Relaxed structures: SiGe

One point defect at a time was put into SiGe: Ge vacancy (next to 1 Ge and 3 Si); Ge vacancy (next to 4 Si). The perfect cell has 32 atoms. Its lattice was held, and the atoms relaxed.

SiGe (R3m), relaxed in PBE (GPAW):
{"group": "R3m", "cell": {"a": 3.969, "c": 38.883}, "sites": [["Ge", "3a", 0, 0, 0.126], ["Ge", "3a", 0, 0, 0.3762], ["Ge", "3a", 0, 0, 0.6231], ["Ge", "3a", 0, 0, 0.6871], ["Si", "3a", 0, 0, 0.1887], ["Si", "3a", 0, 0, 0.4385], ["Si", "3a", 0, 0, 0.8747], ["Si", "3a", 0, 0, 0.9357]]}

A neutral Ge vacancy (next to 1 Ge and 3 Si) in SiGe (R3m), 32-atom cell, spin-polarized, relaxed in PBE (GPAW):
{"group": "R3m", "cell": {"a": 7.939, "c": 38.883}, "sites": [["Ge", "3a", 0, 0, 0.1728], ["Ge", "3a", 0, 0, 0.6249], ["Ge", "3a", 0, 0, 0.8763], ["Ge", "9b", 0.0042, 0.5021, 0.1879], ["Ge", "9b", 0.018, 0.509, 0.8745], ["Ge", "9b", 0.1668, 0.3335, 0.4574], ["Ge", "9b", 0.1668, 0.3337, 0.9598], ["Si", "3a", 0, 0, 0.3754], ["Si", "3a", 0, 0, 0.4365], ["Si", "3a", 0, 0, 0.6893], ["Si", "3a", 0, 0, 0.9387], ["Si", "9b", 0.0003, 0.5002, 0.6895], ["Si", "9b", 0.0038, 0.5019, 0.9376], ["Si", "9b", 0.1674, 0.3349, 0.7097], ["Si", "9b", 0.1705, 0.3411, 0.7713]]}

A neutral Ge vacancy (next to 4 Si) in SiGe (R3m), 32-atom cell, relaxed in PBE (GPAW):
{"group": "R3m", "cell": {"a": 7.939, "c": 38.883}, "sites": [["Ge", "3a", 0, 0, 0.3765], ["Ge", "3a", 0, 0, 0.622], ["Ge", "3a", 0, 0, 0.6881], ["Ge", "9b", 0.0005, 0.5003, 0.6874], ["Ge", "9b", 0.1667, 0.3333, 0.4597], ["Ge", "9b", 0.1667, 0.3333, 0.9563], ["Ge", "9b", 0.1682, 0.3364, 0.7115], ["Si", "3a", 0, 0, 0.1819], ["Si", "3a", 0, 0, 0.4389], ["Si", "3a", 0, 0, 0.8745], ["Si", "3a", 0, 0, 0.9355], ["Si", "9b", 0.0011, 0.5006, 0.1889], ["Si", "9b", 0.0031, 0.5016, 0.9346], ["Si", "9b", 0.0063, 0.5032, 0.8728], ["Si", "9b", 0.1721, 0.3442, 0.7743]]}
